Relaxed structures: BaTiO3

One point defect at a time was put into BaTiO3: O vacancy (next to 2 Ti); Ba vacancy; Ti-on-Ba antisite. The perfect cell has 30 atoms. Its lattice was held, and the atoms relaxed.

A neutral O vacancy (next to 2 Ti) in BaTiO3 (Amm2), 30-atom cell, spin-polarized, relaxed in r2SCAN (VASP):
29
Lattice="-5.7268 3.9752 0 5.7268 3.9752 0 -2.8634 0 -8.555" pbc="T T T"
O -1.344 2.056 -7.177
O -1.344 5.895 -7.177
O -4.263 1.932 -7.138
O -4.263 6.018 -7.138
Ti -2.915 1.987 -5.703
Ba -5.727 3.975 -5.662
O -2.861 3.975 -5.723
Ba -0.001 3.975 -5.661
O 2.937 3.975 -5.731
Ti -2.915 5.964 -5.703
O -4.246 1.975 -4.302
O -1.383 1.987 -4.253
O -4.246 5.976 -4.302
O -1.383 5.963 -4.253
Ti -0.052 1.989 -2.852
Ba -2.866 3.975 -2.891
Ba 2.865 3.975 -2.895
Ti -0.052 5.961 -2.852
O -5.653 3.975 -2.831
O 0.002 3.975 -2.825
O -1.4 1.931 -1.417
O 1.519 2.054 -1.378
O 1.519 5.896 -1.378
O -1.4 6.02 -1.417
Ti -2.895 2.087 0
O -2.78 3.975 0
Ba -0.008 3.975 0
Ba 5.725 3.975 -0.001
Ti -2.895 5.864 0

A neutral Ba vacancy in BaTiO3 (Amm2), 30-atom cell, spin-polarized, relaxed in r2SCAN (VASP):
29
Lattice="-5.7268 3.9752 0 5.7268 3.9752 0 -2.8634 0 -8.555" pbc="T T T"
O 0.026 3.975 -8.547
O -4.26 2.021 -7.092
O -1.341 2.036 -7.142
O -4.26 5.929 -7.092
O -1.341 5.914 -7.142
Ti -2.961 1.952 -5.795
Ti -2.961 5.998 -5.795
Ba -5.759 3.975 -5.689
O -2.791 3.975 -5.731
Ba 0.014 3.975 -5.685
O 2.94 3.975 -5.688
O -4.169 1.985 -4.333
O -4.169 5.965 -4.333
O -1.302 1.987 -4.218
O -1.302 5.963 -4.218
O -5.652 3.975 -2.873
Ba -2.89 3.975 -2.894
Ti -0.093 1.954 -2.765
O 0.07 3.975 -2.812
Ba 2.876 3.975 -2.846
Ti -0.093 5.996 -2.765
O -1.397 2.013 -1.457
O -1.397 5.937 -1.457
O 1.524 2.027 -1.417
O 1.524 5.924 -1.417
Ti 2.736 1.934 -0.005
O -2.784 3.975 -0.002
Ba -0.038 3.975 -0.001
Ti 2.736 6.017 -0.005

A neutral Ti-on-Ba antisite in BaTiO3 (Amm2), 30-atom cell, spin-polarized, relaxed in r2SCAN (VASP):
30
Lattice="-5.7268 3.9752 0 5.7268 3.9752 0 -2.8634 0 -8.555" pbc="T T T"
Ba -2.834 3.975 -8.553
O -0.022 3.975 -8.553
Ti 1.918 3.975 -8.541
O -4.133 1.75 -7.205
O -4.133 6.201 -7.205
O -1.298 1.967 -7.125
O -1.298 5.983 -7.125
Ti -2.912 1.929 -5.751
O -2.845 3.975 -5.794
Ti -2.912 6.022 -5.751
Ba -5.709 3.975 -5.682
O 3.01 3.975 -5.655
Ba -0.041 3.975 -5.629
O -4.197 1.969 -4.357
O -4.197 5.982 -4.357
O -1.335 1.992 -4.196
O -1.335 5.958 -4.196
O -5.581 3.975 -2.927
Ba -2.853 3.975 -2.909
Ba 2.828 3.975 -2.894
Ti -0.048 1.93 -2.801
Ti -0.048 6.021 -2.801
O 0.015 3.975 -2.746
O 1.569 1.963 -1.437
O 1.569 5.987 -1.437
O -1.258 1.738 -1.342
O -1.258 6.213 -1.342
Ti 2.735 1.912 -0.001
O -2.664 3.975 -0.009
Ti 2.735 6.038 -0.001

A neutral Ti-on-Ba antisite in BaTiO3 (Amm2), 30-atom cell, spin-polarized, relaxed in PBEsol (Quantum ESPRESSO) (doubtful):
30
Lattice="-5.6959 3.9564 0 5.6959 3.9564 0 -2.8479 0 -8.5105" pbc="T T T"
O -0.091 3.956 -8.499
Ti 1.771 3.956 -8.504
O -4.096 1.607 -7.199
O -4.096 6.306 -7.199
O -1.296 1.947 -7.076
O -1.296 5.966 -7.076
O -2.88 3.956 -5.774
Ti -2.806 1.912 -5.679
Ba -5.651 3.956 -5.662
Ti -2.806 6.001 -5.679
Ba -0.019 3.956 -5.587
O 2.995 3.956 -5.569
O 1.457 2.013 -4.289
O 1.457 5.9 -4.289
O -1.389 1.995 -4.212
O -1.389 5.917 -4.212
O -5.561 3.956 -2.977
Ba -2.817 3.956 -2.902
Ba 2.838 3.956 -2.885
Ti 0.045 1.917 -2.847
Ti 0.045 5.996 -2.847
O -0.035 3.956 -2.708
O 1.563 1.942 -1.44
O 1.563 5.97 -1.44
O -1.227 1.58 -1.286
O -1.227 6.333 -1.286
Ti 2.722 1.893 -0.003
O -2.625 3.956 -0.014
Ba 0.033 3.956 0
Ti 2.722 6.02 -0.003
